Relaxed structures: BaCu

In BaCu, one Ba atom in 14 was replaced by Sr, Y or La. All runs used one cell of 28 atoms, in which the atoms and the lattice relaxed.

BaCu (R-3m), relaxed in HSE06:
{"group": "R-3m", "cell": {"a": 4.549, "c": 24.925}, "sites": [["Ba", "6c", 0, 0, 0.0835], ["Cu", "6c", 0, 0, 0.3332]]}

Sr substituting for Ba in BaCu (R-3m), 1 in 14, relaxed in r2SCAN:
{"group": "R3", "cell": {"a": 11.753, "c": 24.924}, "sites": [["Ba", "3a", 0, 0, 0.6541], ["Ba", "9b", 0.0474, 0.2369, 0.3218], ["Ba", "9b", 0.049, 0.2398, 0.155], ["Ba", "9b", 0.1425, 0.7158, 0.4881], ["Ba", "9b", 0.1433, 0.7149, 0.6542], ["Cu", "3a", 0, 0, 0.2383], ["Cu", "3a", 0, 0, 0.9044], ["Cu", "9b", 0.047, 0.2367, 0.5708], ["Cu", "9b", 0.0476, 0.2387, 0.9048], ["Cu", "9b", 0.1424, 0.7138, 0.9047], ["Cu", "9b", 0.1439, 0.714, 0.2378], ["Sr", "3a", 0, 0, 0.4922]]}

Sr substituting for Ba in BaCu (R-3m), 1 in 14, relaxed in PBEsol:
{"group": "R3", "cell": {"a": 11.54, "c": 24.194}, "sites": [["Ba", "3a", 0, 0, 0.3446], ["Ba", "9b", 0.048, 0.8098, 0.0114], ["Ba", "9b", 0.0489, 0.8092, 0.1795], ["Ba", "9b", 0.1426, 0.427, 0.5128], ["Ba", "9b", 0.1438, 0.4298, 0.3441], ["Cu", "3a", 0, 0, 0.0957], ["Cu", "3a", 0, 0, 0.7621], ["Cu", "9b", 0.0473, 0.8091, 0.7622], ["Cu", "9b", 0.0474, 0.8102, 0.4287], ["Cu", "9b", 0.1423, 0.4281, 0.7619], ["Cu", "9b", 0.1432, 0.4295, 0.0957], ["Sr", "3a", 0, 0, 0.5088]]}

Sr substituting for Ba in BaCu (R-3m), 1 in 14, relaxed in HSE06:
{"group": "R3", "cell": {"a": 12.006, "c": 24.81}, "sites": [["Ba", "3a", 0, 0, 0.655], ["Ba", "9b", 0.0475, 0.237, 0.3224], ["Ba", "9b", 0.049, 0.2399, 0.1543], ["Ba", "9b", 0.1424, 0.7157, 0.4875], ["Ba", "9b", 0.1433, 0.715, 0.6549], ["Cu", "3a", 0, 0, 0.2381], ["Cu", "3a", 0, 0, 0.9043], ["Cu", "9b", 0.047, 0.2367, 0.5708], ["Cu", "9b", 0.0475, 0.2387, 0.9048], ["Cu", "9b", 0.1423, 0.7138, 0.9046], ["Cu", "9b", 0.1439, 0.714, 0.2378], ["Sr", "3a", 0, 0, 0.491]]}

Y substituting for Ba in BaCu (R-3m), 1 in 14, relaxed in r2SCAN:
{"group": "R3", "cell": {"a": 11.687, "c": 24.834}, "sites": [["Ba", "3a", 0, 0, 0.3412], ["Ba", "9b", 0.0487, 0.8117, 0.0134], ["Ba", "9b", 0.0526, 0.8076, 0.1801], ["Ba", "9b", 0.1418, 0.4234, 0.5131], ["Ba", "9b", 0.1458, 0.4328, 0.3439], ["Cu", "3a", 0, 0, 0.0976], ["Cu", "3a", 0, 0, 0.7624], ["Cu", "9b", 0.0464, 0.8087, 0.7623], ["Cu", "9b", 0.0465, 0.8123, 0.4299], ["Cu", "9b", 0.1416, 0.4268, 0.7628], ["Cu", "9b", 0.1447, 0.4325, 0.097], ["Y", "3a", 0, 0, 0.4913]]}

Y substituting for Ba in BaCu (R-3m), 1 in 14, relaxed in PBEsol:
{"group": "R3", "cell": {"a": 11.48, "c": 24.086}, "sites": [["Ba", "3a", 0, 0, 0.7701], ["Ba", "9b", 0.0482, 0.8108, 0.4403], ["Ba", "9b", 0.0516, 0.8077, 0.6092], ["Ba", "9b", 0.1415, 0.4235, 0.943], ["Ba", "9b", 0.1461, 0.433, 0.7717], ["Cu", "3a", 0, 0, 0.1917], ["Cu", "3a", 0, 0, 0.5256], ["Cu", "9b", 0.0467, 0.8089, 0.1912], ["Cu", "9b", 0.0469, 0.8115, 0.8584], ["Cu", "9b", 0.1418, 0.4274, 0.1911], ["Cu", "9b", 0.1442, 0.4314, 0.5253], ["Y", "3a", 0, 0, 0.9219]]}

La substituting for Ba in BaCu (R-3m), 1 in 14, relaxed in r2SCAN:
{"group": "R3", "cell": {"a": 11.733, "c": 24.851}, "sites": [["Ba", "3a", 0, 0, 0.77], ["Ba", "9b", 0.0477, 0.811, 0.4419], ["Ba", "9b", 0.0508, 0.8083, 0.6083], ["Ba", "9b", 0.1424, 0.4253, 0.9414], ["Ba", "9b", 0.1454, 0.4324, 0.7731], ["Cu", "3a", 0, 0, 0.1912], ["Cu", "3a", 0, 0, 0.5258], ["Cu", "9b", 0.0469, 0.8108, 0.8579], ["Cu", "9b", 0.0473, 0.8096, 0.191], ["Cu", "9b", 0.1426, 0.4276, 0.1912], ["Cu", "9b", 0.1435, 0.4307, 0.5249], ["La", "3a", 0, 0, 0.9241]]}

La substituting for Ba in BaCu (R-3m), 1 in 14, relaxed in PBEsol:
{"group": "R3", "cell": {"a": 11.52, "c": 24.102}, "sites": [["Ba", "3a", 0, 0, 0.3725], ["Ba", "9b", 0.0465, 0.2344, 0.0374], ["Ba", "9b", 0.05, 0.241, 0.867], ["Ba", "9b", 0.1418, 0.7169, 0.2005], ["Ba", "9b", 0.1438, 0.7143, 0.3691], ["Cu", "3a", 0, 0, 0.6175], ["Cu", "3a", 0, 0, 0.9513], ["Cu", "9b", 0.0465, 0.2366, 0.2847], ["Cu", "9b", 0.0481, 0.2388, 0.6186], ["Cu", "9b", 0.1429, 0.714, 0.6184], ["Cu", "9b", 0.1436, 0.7137, 0.9517], ["La", "3a", 0, 0, 0.2165]]}

La substituting for Ba in BaCu (R-3m), 1 in 14, relaxed in HSE06:
{"group": "R3", "cell": {"a": 11.97, "c": 24.813}, "sites": [["Ba", "3a", 0, 0, 0.3425], ["Ba", "9b", 0.0481, 0.8108, 0.0125], ["Ba", "9b", 0.0508, 0.8082, 0.1797], ["Ba", "9b", 0.1423, 0.4253, 0.5133], ["Ba", "9b", 0.1453, 0.4321, 0.3438], ["Cu", "3a", 0, 0, 0.0967], ["Cu", "3a", 0, 0, 0.7626], ["Cu", "9b", 0.0468, 0.8112, 0.4297], ["Cu", "9b", 0.0469, 0.8093, 0.7622], ["Cu", "9b", 0.1423, 0.4275, 0.7621], ["Cu", "9b", 0.144, 0.4313, 0.0968], ["La", "3a", 0, 0, 0.4975]]}
